Computed properties of BaSrPb2O6 (I-42m)

BaSrPb2O6 was built from BaZrO3 (I4/mcm) by replacing Zr by Pb, then replacing 50% of the Ba by Sr in an ordered pattern.

Method
We optimised the atoms and lattice with plane-wave HSE06 in our DFT code, keeping the symmetry. For comparison we relaxed it with r2SCAN (our DFT code) and the machine-learned potential MACE-MPA-0.

Computing times, on virtual CPUs of a shared Intel Xeon server
Method | k-points | One run
HSE06 (our DFT code) | 6×6×6 | 2.4 min on 4 CPUs
r2SCAN (our DFT code) | 6×6×6 | 1.9 min on 1 CPU
SCAN (VASP) | 6×6×6 | not given
TASK (VASP) | 6×6×6 | not given
r2SCAN50 (our DFT code) | 3×3×3 | 2.7 min on 1 CPU
MACE-MPA-0 | n/a | under 1 s on 1 CPU
One run is the wall time to compute the 10-atom cell from scratch, at fixed geometry with those k-points, plus any analysis of its bands, orbitals and charges, which differs between methods. Semilocal runs correct the energies, forces and stresses of r2SCAN50 (our DFT code) for a coarse k-mesh, and a single run's time leaves them out.

A machine-learned potential finds that this structure, once disturbed, distorts and gains at least 18 meV per atom. Spin-orbit coupling is left out of the properties listed below, though the crystal holds Pb.

Structure
The crystal is tetragonal (I-42m). Its primitive cell in POSCAR format:
BaSrPb2O6
1.0
-4.3117 2.9539 -2.9539
-4.3117 -2.9539 2.9539
4.3117 2.9539 2.9539
O Pb Sr Ba
6 2 1 1
Direct
0.25 0.25 0
0.75 0.75 0
0.7021 0.2021 0.8795
0.3226 0.8226 0.1205
0.1774 0.2979 0.5
0.7979 0.6774 0.5
0 0 0
0.5 0.5 0
0.75 0.25 0.5
0.25 0.75 0.5

Properties
Property | Method and value
Band gap (eV) | HSE06 gives 0.63, r2SCAN gives 0.26
Formation energy (eV/atom) | HSE06 gives −1.676, r2SCAN gives −1.906, MACE-MPA-0 gives −1.851
Volume per atom (Å³) | HSE06 gives 15.05, r2SCAN gives 15.26, MACE-MPA-0 gives 15.84

In HSE06 the gap is direct. r2SCAN50 typically makes a semiconductor's gap 2.2 eV too wide. The hybrid r2SCAN50 in our DFT code disagrees on the band gap, giving 3.34 eV.

Stability
At 0 K, HSE06 finds it unstable, with imaginary vibration at the zone centre (down to 99i cm⁻¹).